Monoclinic Cs2PbCl4 from first principles

Cs2PbCl4 was derived from Rb2SnCl4 (C2/m) by replacing Sn by Pb, then replacing Rb by Cs.

Structure relaxed by PBEsol in the program VASP. Also run on that structure: the hybrid HSE06 (VASP). Relaxed separately: the machine-learned potential PET-OMat-S and r2SCAN (VASP).

Computing times, on virtual CPUs of a shared Intel Xeon server
Method | k-points | One run
PBEsol (VASP) | 6×6×6 | 4.6 min on 1 CPU
r2SCAN (VASP) | 6×6×6 | 4.4 min on 4 CPUs
PBE0 (VASP) | 3×3×3 | 2 min on 8 CPUs
HSE06 (VASP) | 3×3×3 | 2 min on 8 CPUs
PET-OMat-S | n/a | under 1 s on 1 CPU
One run is the wall time to compute the 7-atom cell from scratch, at fixed geometry with those k-points, plus any analysis of its bands, orbitals and charges, which differs between methods.

Spin-orbit coupling is left out of the properties listed below, though the crystal holds Pb.

data_Cs2PbCl4
_symmetry_space_group_name_H-M 'C2/m'
_symmetry_Int_Tables_number 12
_cell_length_a 13.213
_cell_length_b 4.395
_cell_length_c 8.996
_cell_angle_alpha 90
_cell_angle_beta 114.37
_cell_angle_gamma 90
loop_
_atom_site_label
_atom_site_fract_x
_atom_site_fract_y
_atom_site_fract_z
Cl1 0.0604 0 0.3432
Cl2 0.655 0 0.0536
Cs1 0.3419 0 0.3287
Pb1 0 0 0

Property | PBEsol | HSE06 | PET-OMat-S | r2SCAN
Band gap (eV) | 3.18 | 4.26 | n/a | 3.71
Formation energy (eV/atom) | −1.678 | n/a | −1.813 | −1.894
Volume per atom (Å³) | 33.99 | n/a | 37.38 | 35.31
Mean static permittivity | 11.8 | n/a | n/a | n/a
Bulk modulus (GPa) | 17 | n/a | 11 | 18
Harmonic-mean hole mass (m_e) | 1.99 | n/a | n/a | 2.25
Mean electronic permittivity | 3.32 | n/a | n/a | n/a
Shear modulus (GPa) | 9 | n/a | 6 | 9
Debye temperature from elasticity (K) | 147 | n/a | 123 | 152

In PBEsol the gap is indirect; the valence edge is mainly Cl p and Pb s; the conduction edge is mainly Pb p.

At 0 K, PBEsol finds no imaginary vibration at the zone centre, though N12 in the program VASP finds it unstable against strain.